NaCrTeS4 (P2/m)

NaCrTeS4 was derived from AgCrWS4 (P2/m; itself made from KCr2S4 by substitution) by replacing Ag by Na, then replacing W by Te.

Method
We optimised the atoms and lattice with plane-wave PBE in GPAW, keeping the symmetry. We then ran r2SCAN (VASP) on the result. For comparison we relaxed it with the machine-learned potential PET-OMat-S.

Computing times, on virtual CPUs of a shared server
Method | k-points | One run
PBE (GPAW) | 10×11×5 | 4.2 min on 8 CPUs
r2SCAN (VASP) | 10×11×5 | not given
PET-OMat-S | n/a | under 1 s on 1 CPU
One run is the wall time to compute the 7-atom cell from scratch, at fixed geometry with those k-points, plus any analysis of its bands, orbitals and charges, which differs between methods.

Spin-orbit coupling is left out of the properties listed below, though the crystal holds Te. The formation energy's elemental references include the S8 molecule. In PBE, the valence edge lies off the points of symmetry and was only roughly located, which at times puts the hole mass 10% or more off. The spins were started parallel, and another order may lie lower.

Structure
The crystal is monoclinic (P2/m). Its primitive cell in POSCAR format:
NaCrTeS4
1.0
5.6714 0 2.9895
0 3.6916 0
3.9448 0 10.0437
S Cr Na Te
4 1 1 1
Direct
0.3848 0 0.3114
0.9579 0.5 0.2938
0.0421 0.5 0.7062
0.6152 0 0.6886
0 0.5 0.5
0.5 0 0
0.5 0 0.5

Na has 6 S at 2.84 to 2.97 Å; Cr has 6 S at 2.44 to 2.46 Å; Te has 6 S at 2.64 to 2.66 Å.

Properties
Property | Method and value
Band gap (eV) | PBE gives 0.54, r2SCAN gives 0.95
Formation energy (eV/atom) | PBE gives −0.515, PET-OMat-S gives −0.507
Spin moment per atom (μB) | PBE gives 0.43, r2SCAN gives 0.43
Volume per atom (Å³) | PBE gives 23.82, PET-OMat-S gives 23.91
Bulk modulus (GPa) | PET-OMat-S gives 33
Harmonic-mean electron mass (m_e) | r2SCAN gives 0.388
Harmonic-mean hole mass (m_e) | PBE gives 1.45, r2SCAN gives 1.48

In PBE the valence edge is mainly Cr d and S p; the conduction edge is mainly Te p and S p.

Stability
At 0 K, PET-OMat-S finds no imaginary vibration in a supercell of 56 atoms.